Relaxed structures from a DFT study of interstitial H in AlN (P63mc)

They can include metastable forms and reference structures, such as a clean host or a free molecule. Learned potentials proposed many of the starting structures, and made any amorphous part.

A periodic cell (Al32HN32, net moment 1 μB), relaxed in HSE06:
65
Lattice="7.7677 2.6908 -4.9791 -1.5535 8.0724 -4.9791 7.7677 2.6908 4.9791" pbc="T T T"
N 4.658 9.87 -8.053
N 7.746 9.859 -8.075
Al 3.106 8.974 -7.468
Al 6.208 8.969 -7.466
H 9.319 10.767 -6.646
N 4.664 6.278 -5.569
N 7.767 6.279 -5.565
N 3.106 8.971 -5.571
N 6.212 8.971 -5.564
N 9.319 8.961 -5.548
N 10.882 11.669 -5.548
Al 4.662 4.488 -4.976
Al 7.767 4.487 -4.975
Al 3.109 7.176 -4.989
Al 6.214 7.176 -4.976
Al 9.319 7.167 -4.972
Al 4.655 9.869 -4.976
Al 7.758 9.866 -4.963
Al 10.879 9.866 -4.964
Al 12.437 12.566 -4.972
N 1.55 4.489 -3.076
N 4.662 4.486 -3.076
N 7.766 4.488 -3.074
N 10.872 4.51 -3.096
N 3.125 7.167 -3.098
N 6.215 7.177 -3.076
N 9.318 7.179 -3.074
N 12.424 7.181 -3.076
N 4.657 9.87 -3.076
N 7.761 9.871 -3.069
N 10.873 9.869 -3.07
N 13.977 9.87 -3.076
Al -0.003 3.593 -2.486
Al 3.105 3.597 -2.487
Al 6.215 3.59 -2.486
Al 9.327 3.587 -2.491
Al 1.552 6.291 -2.493
Al 4.665 6.278 -2.489
Al 7.768 6.28 -2.486
Al 10.873 6.287 -2.487
Al 3.098 8.967 -2.493
Al 6.207 8.97 -2.487
Al 9.318 8.971 -2.489
Al 12.43 8.971 -2.486
N 1.552 0.9 -0.589
N 3.106 3.593 -0.591
N 6.209 3.591 -0.585
N 9.308 3.597 -0.567
N 4.66 6.281 -0.586
N 7.764 6.284 -0.585
N 10.874 6.283 -0.584
N 13.982 6.281 -0.586
N 6.211 8.971 -0.591
N 9.321 8.972 -0.592
Al 3.106 1.799 -0.009
Al 4.656 4.487 0.003
Al 7.753 4.495 0.008
Al 10.872 4.496 0.016
Al 6.211 7.182 0.003
Al 9.317 7.182 0.003
Al 7.765 9.867 -0.009
N 7.761 4.491 1.905
N 10.869 4.491 1.91
Al 6.209 3.59 2.493
Al 9.314 3.594 2.492

A periodic cell (Al32HN32, net moment 1 μB), relaxed in DD-RSH-CAM:
65
Lattice="7.7677 2.6908 -4.9791 -1.5535 8.0724 -4.9791 7.7677 2.6908 4.9791" pbc="T T T"
N 4.658 9.87 -8.053
N 7.748 9.861 -8.073
Al 3.106 8.974 -7.467
Al 6.209 8.97 -7.467
H 9.319 10.767 -6.641
N 4.664 6.278 -5.569
N 7.767 6.28 -5.565
N 3.106 8.972 -5.57
N 6.212 8.971 -5.564
N 9.319 8.963 -5.55
N 10.881 11.668 -5.549
Al 4.662 4.488 -4.976
Al 7.766 4.487 -4.976
Al 3.109 7.176 -4.988
Al 6.213 7.176 -4.976
Al 9.319 7.168 -4.973
Al 4.655 9.87 -4.977
Al 7.757 9.865 -4.962
Al 10.88 9.865 -4.963
Al 12.436 12.565 -4.973
N 1.55 4.486 -3.078
N 4.66 4.486 -3.076
N 7.763 4.489 -3.076
N 10.871 4.507 -3.094
N 3.123 7.169 -3.096
N 6.214 7.178 -3.076
N 9.318 7.179 -3.074
N 12.424 7.181 -3.076
N 4.66 9.872 -3.078
N 7.762 9.871 -3.068
N 10.874 9.869 -3.07
N 13.976 9.87 -3.076
Al -0.004 3.592 -2.487
Al 3.105 3.596 -2.486
Al 6.214 3.59 -2.486
Al 9.322 3.589 -2.492
Al 1.552 6.286 -2.494
Al 4.664 6.279 -2.489
Al 7.768 6.281 -2.486
Al 10.873 6.286 -2.488
Al 3.102 8.97 -2.494
Al 6.208 8.97 -2.487
Al 9.319 8.97 -2.489
Al 12.43 8.97 -2.486
N 1.552 0.9 -0.588
N 3.105 3.592 -0.59
N 6.209 3.592 -0.586
N 9.31 3.596 -0.569
N 4.66 6.281 -0.587
N 7.764 6.283 -0.586
N 10.874 6.283 -0.585
N 13.982 6.281 -0.586
N 6.211 8.971 -0.59
N 9.321 8.972 -0.591
Al 3.106 1.799 -0.008
Al 4.655 4.487 0.003
Al 7.754 4.494 0.007
Al 10.872 4.497 0.017
Al 6.212 7.182 0.003
Al 9.317 7.181 0.002
Al 7.765 9.867 -0.008
N 7.761 4.49 1.904
N 10.87 4.49 1.911
Al 6.21 3.592 2.493
Al 9.315 3.593 2.493

A periodic cell (Al32HN32, charge +1), relaxed in HSE06:
65
Lattice="7.7677 2.6908 -4.9791 -1.5535 8.0724 -4.9791 7.7677 2.6908 4.9791" pbc="T T T"
N 4.654 9.829 -8.133
N 7.757 9.872 -8.058
Al 6.208 8.98 -7.473
N 4.65 6.32 -5.583
N 7.769 6.316 -5.58
N 3.121 8.99 -5.574
N 6.198 8.982 -5.57
N 9.306 8.977 -5.577
N 10.838 11.64 -5.593
Al 7.864 4.545 -5.054
Al 12.422 12.433 -5.066
Al 0.006 7.174 -4.977
Al 3.089 7.196 -4.986
Al 6.211 7.188 -4.978
Al 9.318 7.198 -4.979
Al 7.758 9.871 -4.982
Al 10.851 9.859 -4.985
Al 4.661 9.838 -4.927
Al 6.189 3.578 -3.306
N 1.549 4.493 -3.087
N 4.62 4.509 -3.144
N 7.773 4.493 -3.135
N 10.856 4.486 -3.082
N 3.1 7.177 -3.091
N 6.201 7.169 -3.082
N 9.303 7.175 -3.083
N 7.766 9.867 -3.085
N 10.863 9.876 -3.087
N 13.973 9.876 -3.083
N 12.424 7.181 -3.011
N 4.652 9.873 -3.024
Al -0.003 3.624 -2.485
Al 3.101 3.596 -2.491
Al 9.304 3.586 -2.487
Al 1.548 6.284 -2.496
Al 4.649 6.281 -2.488
Al 7.753 6.273 -2.492
Al 10.845 6.273 -2.495
Al 3.078 8.96 -2.501
Al 6.227 8.96 -2.5
Al 9.318 8.968 -2.494
Al 12.417 9 -2.492
Al 10.87 11.67 -2.498
H 6.374 3.763 -1.342
N 1.588 0.89 -0.601
N 3.108 3.598 -0.585
N 9.299 3.597 -0.581
N 4.65 6.269 -0.582
N 7.756 6.258 -0.586
N 10.835 6.271 -0.608
N 6.24 8.946 -0.611
N 9.319 8.97 -0.594
N 6.225 3.614 -0.35
N 13.976 6.278 -0.429
Al 12.317 7.24 -0.08
Al 3.122 1.802 0.003
Al 10.863 4.486 -0.004
Al 6.212 7.162 0
Al 9.298 7.181 -0.005
Al 4.612 4.511 0.069
Al 7.822 4.519 0.113
N 10.875 4.498 1.895
N 7.768 4.494 1.997
Al 6.209 3.588 2.547
Al 9.345 3.577 2.492

A periodic cell (Al32HN32, atomic moments summing to 0.6 μB), relaxed in HSE06:
65
Lattice="7.7677 2.6908 -4.9791 -1.5535 8.0724 -4.9791 7.7677 2.6908 4.9791" pbc="T T T"
N 4.658 9.87 -8.053
N 7.746 9.86 -8.076
Al 3.106 8.974 -7.468
Al 6.208 8.97 -7.466
H 9.318 10.767 -6.645
N 4.664 6.278 -5.569
N 7.767 6.28 -5.565
N 3.106 8.972 -5.571
N 6.211 8.971 -5.564
N 9.319 8.961 -5.549
N 10.882 11.669 -5.548
Al 4.661 4.488 -4.975
Al 7.766 4.487 -4.975
Al 3.109 7.176 -4.99
Al 6.213 7.176 -4.975
Al 9.319 7.167 -4.972
Al 4.655 9.87 -4.976
Al 7.758 9.866 -4.963
Al 10.879 9.866 -4.965
Al 12.437 12.566 -4.972
N 1.55 4.489 -3.076
N 4.662 4.486 -3.076
N 7.766 4.488 -3.074
N 10.871 4.51 -3.096
N 3.125 7.167 -3.098
N 6.216 7.177 -3.076
N 9.318 7.179 -3.074
N 12.424 7.181 -3.076
N 4.656 9.87 -3.076
N 7.762 9.87 -3.069
N 10.874 9.869 -3.07
N 13.977 9.87 -3.076
Al -0.003 3.593 -2.486
Al 3.105 3.596 -2.487
Al 6.215 3.589 -2.486
Al 9.326 3.587 -2.491
Al 1.552 6.291 -2.493
Al 4.666 6.278 -2.489
Al 7.768 6.28 -2.486
Al 10.873 6.287 -2.487
Al 3.097 8.967 -2.493
Al 6.207 8.97 -2.487
Al 9.318 8.971 -2.489
Al 12.43 8.97 -2.486
N 1.551 0.9 -0.589
N 3.106 3.593 -0.591
N 6.209 3.591 -0.585
N 9.308 3.597 -0.567
N 4.66 6.281 -0.586
N 7.764 6.284 -0.585
N 10.873 6.283 -0.585
N 13.982 6.282 -0.586
N 6.211 8.971 -0.591
N 9.321 8.972 -0.592
Al 3.106 1.799 -0.009
Al 4.655 4.487 0.003
Al 7.753 4.495 0.008
Al 10.872 4.496 0.016
Al 6.211 7.182 0.003
Al 9.317 7.182 0.003
Al 7.764 9.867 -0.009
N 7.761 4.49 1.905
N 10.87 4.491 1.91
Al 6.21 3.59 2.493
Al 9.315 3.594 2.492

A periodic cell (Al32HN32, charge -1), relaxed in HSE06:
65
Lattice="7.7677 2.6908 -4.9791 -1.5535 8.0724 -4.9791 7.7677 2.6908 4.9791" pbc="T T T"
N 7.69 9.825 -8.124
N 4.655 9.869 -8.042
Al 6.197 8.963 -7.464
H 9.32 10.767 -6.833
N 4.679 6.27 -5.586
N 7.771 6.269 -5.556
N 3.104 8.968 -5.586
N 6.206 8.968 -5.555
N 9.314 8.936 -5.506
N 10.901 11.686 -5.505
Al 4.67 4.484 -4.973
Al 7.784 4.477 -4.951
Al 3.121 7.169 -5.006
Al 6.22 7.17 -4.973
Al 9.321 7.161 -4.963
Al 4.64 9.86 -4.955
Al 7.763 9.874 -4.964
Al 10.864 9.874 -4.971
Al 12.443 12.567 -4.963
N 1.547 4.541 -3.057
N 4.688 4.473 -3.075
N 10.873 4.576 -3.145
N 3.185 7.132 -3.146
N 6.24 7.161 -3.075
N 9.318 7.182 -3.063
N 12.427 7.187 -3.077
N 4.61 9.846 -3.057
N 7.742 9.872 -3.066
N 10.87 9.871 -3.069
N 13.973 9.865 -3.077
N 7.813 4.461 -3.049
Al 0.007 3.611 -2.479
Al 3.099 3.624 -2.498
Al 6.246 3.583 -2.474
Al 4.684 6.267 -2.498
Al 7.79 6.257 -2.474
Al 10.873 6.3 -2.486
Al 1.552 6.419 -2.452
Al 2.988 8.905 -2.453
Al 6.181 8.96 -2.498
Al 9.307 8.974 -2.499
Al 12.43 8.97 -2.495
Al 10.865 11.673 -2.5
Al 9.44 3.521 -2.45
N 1.555 0.898 -0.603
N 3.107 3.604 -0.609
N 6.204 3.587 -0.571
N 4.657 6.282 -0.589
N 7.765 6.29 -0.571
N 10.873 6.289 -0.576
N 13.993 6.283 -0.577
N 6.202 8.964 -0.609
N 9.322 8.976 -0.606
N 9.282 3.612 -0.525
Al 3.107 1.811 -0.027
Al 4.65 4.488 0.002
Al 7.744 4.5 0.024
Al 10.867 4.487 0.014
Al 6.208 7.185 0.002
Al 9.318 7.199 0.025
Al 7.754 9.86 -0.027
N 7.742 4.501 1.921
N 10.859 4.507 1.913
Al 6.199 3.573 2.5
Al 9.303 3.6 2.482

A periodic cell (Al32HN32, charge +1), relaxed in DD-RSH-CAM:
65
Lattice="7.7677 2.6908 -4.9791 -1.5535 8.0724 -4.9791 7.7677 2.6908 4.9791" pbc="T T T"
N 4.655 9.83 -8.135
N 7.757 9.872 -8.059
Al 6.208 8.981 -7.474
N 4.649 6.319 -5.583
N 7.769 6.315 -5.581
N 3.12 8.989 -5.575
N 6.198 8.98 -5.57
N 9.305 8.977 -5.577
N 10.839 11.641 -5.594
Al 7.864 4.545 -5.052
Al 12.422 12.434 -5.065
Al 0.004 7.175 -4.977
Al 3.089 7.195 -4.985
Al 6.21 7.186 -4.978
Al 9.317 7.198 -4.979
Al 7.758 9.871 -4.981
Al 10.85 9.86 -4.984
Al 4.661 9.836 -4.928
Al 6.189 3.578 -3.306
N 1.549 4.493 -3.087
N 4.621 4.508 -3.146
N 7.773 4.493 -3.136
N 10.856 4.487 -3.083
N 3.1 7.177 -3.091
N 6.202 7.169 -3.082
N 9.304 7.175 -3.083
N 7.767 9.867 -3.086
N 10.864 9.876 -3.087
N 13.973 9.876 -3.083
N 12.424 7.181 -3.013
N 4.652 9.871 -3.026
Al -0.002 3.624 -2.485
Al 3.101 3.596 -2.491
Al 9.304 3.586 -2.488
Al 1.548 6.284 -2.495
Al 4.65 6.281 -2.489
Al 7.753 6.273 -2.493
Al 10.846 6.273 -2.495
Al 3.079 8.96 -2.5
Al 6.228 8.96 -2.499
Al 9.319 8.968 -2.494
Al 12.417 8.999 -2.491
Al 10.871 11.671 -2.499
H 6.371 3.759 -1.328
N 1.587 0.891 -0.602
N 3.108 3.598 -0.585
N 9.3 3.597 -0.581
N 4.65 6.269 -0.582
N 7.755 6.259 -0.586
N 10.836 6.273 -0.608
N 6.238 8.947 -0.611
N 9.318 8.97 -0.595
N 13.976 6.279 -0.431
N 6.224 3.613 -0.341
Al 12.318 7.24 -0.078
Al 3.122 1.802 0.003
Al 10.864 4.487 -0.004
Al 6.211 7.162 0
Al 9.298 7.182 -0.004
Al 4.612 4.511 0.068
Al 7.822 4.52 0.111
N 10.875 4.497 1.894
N 7.769 4.495 1.994
Al 6.21 3.587 2.543
Al 9.345 3.577 2.493

A periodic cell (Al32HN32, atomic moments summing to 0.6 μB), relaxed in DD-RSH-CAM:
65
Lattice="7.7677 2.6908 -4.9791 -1.5535 8.0724 -4.9791 7.7677 2.6908 4.9791" pbc="T T T"
N 4.659 9.87 -8.053
N 7.749 9.861 -8.073
Al 3.107 8.974 -7.467
Al 6.21 8.97 -7.467
H 9.319 10.767 -6.638
N 4.663 6.279 -5.569
N 7.766 6.28 -5.566
N 3.106 8.972 -5.57
N 6.212 8.971 -5.565
N 9.319 8.963 -5.551
N 10.88 11.668 -5.551
Al 4.661 4.488 -4.975
Al 7.765 4.488 -4.976
Al 3.109 7.177 -4.987
Al 6.213 7.176 -4.975
Al 9.319 7.168 -4.972
Al 4.655 9.87 -4.977
Al 7.757 9.866 -4.962
Al 10.879 9.866 -4.963
Al 12.435 12.565 -4.972
N 1.55 4.484 -3.078
N 4.661 4.486 -3.077
N 7.762 4.49 -3.076
N 10.872 4.506 -3.094
N 3.122 7.169 -3.096
N 6.214 7.178 -3.077
N 9.319 7.178 -3.074
N 12.424 7.181 -3.076
N 4.661 9.872 -3.078
N 7.763 9.87 -3.069
N 10.874 9.869 -3.07
N 13.977 9.87 -3.076
Al -0.003 3.592 -2.486
Al 3.106 3.595 -2.486
Al 6.213 3.589 -2.486
Al 9.321 3.59 -2.492
Al 1.553 6.284 -2.494
Al 4.664 6.278 -2.489
Al 7.768 6.281 -2.486
Al 10.873 6.285 -2.487
Al 3.104 8.971 -2.494
Al 6.209 8.97 -2.486
Al 9.319 8.97 -2.488
Al 12.431 8.97 -2.485
N 1.551 0.9 -0.589
N 3.105 3.592 -0.59
N 6.209 3.592 -0.586
N 9.309 3.597 -0.569
N 4.66 6.281 -0.587
N 7.763 6.284 -0.586
N 10.873 6.283 -0.586
N 13.981 6.281 -0.587
N 6.211 8.972 -0.591
N 9.32 8.972 -0.592
Al 3.106 1.799 -0.007
Al 4.655 4.487 0.004
Al 7.754 4.495 0.007
Al 10.872 4.497 0.017
Al 6.211 7.182 0.004
Al 9.317 7.181 0.002
Al 7.764 9.868 -0.007
N 7.762 4.49 1.904
N 10.871 4.489 1.91
Al 6.21 3.591 2.493
Al 9.315 3.593 2.493

A periodic cell (Al32HN32, charge -1), relaxed in DD-RSH-CAM:
65
Lattice="7.7677 2.6908 -4.9791 -1.5535 8.0724 -4.9791 7.7677 2.6908 4.9791" pbc="T T T"
N 7.69 9.825 -8.122
N 4.655 9.869 -8.044
Al 6.198 8.964 -7.468
H 9.32 10.765 -6.861
N 4.678 6.271 -5.583
N 7.772 6.271 -5.556
N 3.103 8.97 -5.583
N 6.208 8.969 -5.558
N 9.314 8.94 -5.508
N 10.899 11.685 -5.508
Al 4.669 4.484 -4.973
Al 7.782 4.478 -4.951
Al 3.12 7.17 -5.002
Al 6.221 7.171 -4.973
Al 9.321 7.166 -4.965
Al 4.641 9.861 -4.956
Al 7.764 9.874 -4.962
Al 10.862 9.876 -4.968
Al 12.439 12.565 -4.964
N 1.549 4.531 -3.06
N 4.683 4.474 -3.076
N 7.806 4.465 -3.051
N 10.873 4.575 -3.143
N 3.184 7.133 -3.146
N 6.236 7.164 -3.076
N 9.318 7.182 -3.065
N 12.427 7.188 -3.077
N 4.619 9.85 -3.06
N 7.747 9.871 -3.064
N 10.871 9.87 -3.068
N 13.972 9.864 -3.077
Al 0.006 3.608 -2.479
Al 3.1 3.619 -2.493
Al 6.242 3.583 -2.475
Al 4.681 6.269 -2.499
Al 7.787 6.26 -2.476
Al 10.873 6.299 -2.489
Al 1.552 6.417 -2.453
Al 2.988 8.905 -2.453
Al 6.184 8.963 -2.493
Al 9.31 8.973 -2.496
Al 12.43 8.97 -2.491
Al 10.868 11.671 -2.496
Al 9.439 3.522 -2.45
N 1.554 0.898 -0.6
N 3.107 3.604 -0.605
N 6.205 3.589 -0.573
N 4.656 6.284 -0.59
N 7.763 6.289 -0.573
N 10.874 6.287 -0.579
N 13.992 6.282 -0.577
N 6.202 8.964 -0.606
N 9.32 8.975 -0.604
N 9.284 3.611 -0.526
Al 3.106 1.813 -0.021
Al 4.652 4.489 0.003
Al 7.748 4.498 0.022
Al 10.868 4.486 0.018
Al 6.207 7.184 0.003
Al 9.318 7.197 0.023
Al 7.753 9.86 -0.022
N 7.748 4.498 1.918
N 10.862 4.503 1.915
Al 6.201 3.576 2.5
Al 9.307 3.598 2.487

A periodic cell (Al32HN32, atomic moments summing to 0.6 μB), relaxed in r2SCAN:
65
Lattice="7.7677 2.6908 -4.9791 -1.5535 8.0724 -4.9791 7.7677 2.6908 4.9791" pbc="T T T"
N 4.656 9.87 -8.05
N 7.776 9.856 -8.055
Al 3.106 8.969 -7.459
Al 6.214 8.976 -7.469
N 4.659 6.274 -5.57
N 7.768 6.271 -5.572
N 3.108 8.964 -5.559
N 6.211 8.968 -5.573
N 9.318 8.964 -5.557
N 10.871 11.663 -5.558
Al 7.774 4.475 -4.99
Al 0.001 7.172 -4.975
Al 3.111 7.171 -4.972
Al 6.215 7.175 -4.992
Al 9.316 7.168 -4.971
Al 4.66 9.852 -4.968
Al 7.763 9.863 -4.977
Al 10.861 9.872 -4.968
Al 12.427 12.558 -4.971
N 1.554 4.481 -3.069
N 4.637 4.468 -3.101
N 7.79 4.468 -3.1
N 10.881 4.477 -3.076
N 3.112 7.17 -3.071
N 6.212 7.198 -3.102
N 9.312 7.172 -3.072
N 12.42 7.177 -3.068
N 4.658 9.862 -3.07
N 7.768 9.861 -3.079
N 10.864 9.867 -3.072
N 13.976 9.869 -3.07
Al -0.004 3.59 -2.489
Al 3.104 3.578 -2.487
Al 6.214 3.603 -2.488
Al 9.329 3.578 -2.494
Al 1.56 6.273 -2.478
Al 4.675 6.266 -2.488
Al 7.75 6.266 -2.489
Al 10.867 6.272 -2.491
Al 3.11 8.962 -2.477
Al 6.215 8.971 -2.486
Al 9.317 8.963 -2.477
Al 12.42 8.974 -2.488
H 6.212 5.379 -1.695
N 1.558 0.888 -0.598
N 3.105 3.581 -0.585
N 6.212 3.572 -0.566
N 9.318 3.584 -0.592
N 4.646 6.283 -0.566
N 7.777 6.283 -0.566
N 10.869 6.273 -0.595
N 13.982 6.275 -0.592
N 6.213 8.969 -0.585
N 9.324 8.966 -0.578
Al 3.104 1.786 0.005
Al 4.651 4.479 0.016
Al 7.772 4.478 0.015
Al 10.868 4.484 0.003
Al 6.211 7.181 0.015
Al 9.33 7.178 0.012
Al 12.424 7.168 -0.012
N 7.767 4.483 1.91
N 10.873 4.478 1.902
Al 6.209 3.584 2.49
Al 9.323 3.58 2.486
